Monoclinic Rb2BaCd2Se4 from first principles

This crystal was modelled from Cs2BaCd2Se4 (C2/m) by replacing Cs by Rb.

How was it computed?
The geometry is from PBEsol (VASP, 520 eV cutoff) under symmetry constraints. Single-point runs followed with the hybrid HSE06 (VASP) and MGGAC (VASP). Values from the machine-learned potential PET-OMat-S follow a separate relaxation.

Computing times, on virtual CPUs of a shared Intel Xeon server
Method | k-points | One run
PBEsol (VASP) | 6×3×6 | 3.7 min on 2 CPUs
MGGAC (VASP) | 6×3×6 | 7.1 min on 2 CPUs
B3LYP (VASP) | 3×2×3 | 2.2 min on 16 CPUs
HSE06 (VASP) | 3×2×3 | 2.6 min on 16 CPUs
PET-OMat-S | n/a | under 1 s on 1 CPU
One run is the wall time to compute the 9-atom cell from scratch, at fixed geometry with those k-points, plus any analysis of its bands, orbitals and charges, which differs between methods.

MGGAC is a meta-GGA whose exchange comes from a model hole and depends on the kinetic energy density alone.

Where are the atoms?
The crystal is monoclinic (C2/m). Its primitive cell in POSCAR format:
Rb2BaCd2Se4
1.0
0 4.4274 0
-2.9843 0 7.8275
8.5117 -2.2137 -0.0471
Se Cd Rb Ba
4 2 2 1
Direct
0.2105 0.179 0.421
0.7895 0.821 0.579
0.4773 0.2556 0.9546
0.5227 0.7444 0.0454
0.3279 0.0244 0.6559
0.6721 0.9756 0.3441
0.1226 0.5527 0.2452
0.8774 0.4473 0.7548
0 0 0

What is known of its stability?
At 0 K, PET-OMat-S finds no imaginary vibration in a supercell of 36 atoms.

What does the calculation predict?
Band gap (eV): PBEsol gives 1.19, HSE06 gives 2.21, MGGAC gives 2.35
Formation energy (eV/atom): PBEsol gives −1.133, PET-OMat-S gives −1.148
Volume per atom (Å³): PBEsol gives 32.71, PET-OMat-S gives 35.36
Bulk modulus (GPa): PBEsol gives 19, PET-OMat-S gives 15
Harmonic-mean electron mass (m_e): MGGAC gives 0.305
Shear modulus (GPa): PBEsol gives 10, PET-OMat-S gives 8
Debye temperature from elasticity (K): PBEsol gives 152, PET-OMat-S gives 135

In PBEsol the gap is indirect; the valence edge is mainly Se p; the conduction edge is mainly Se s, Cd s and Se p.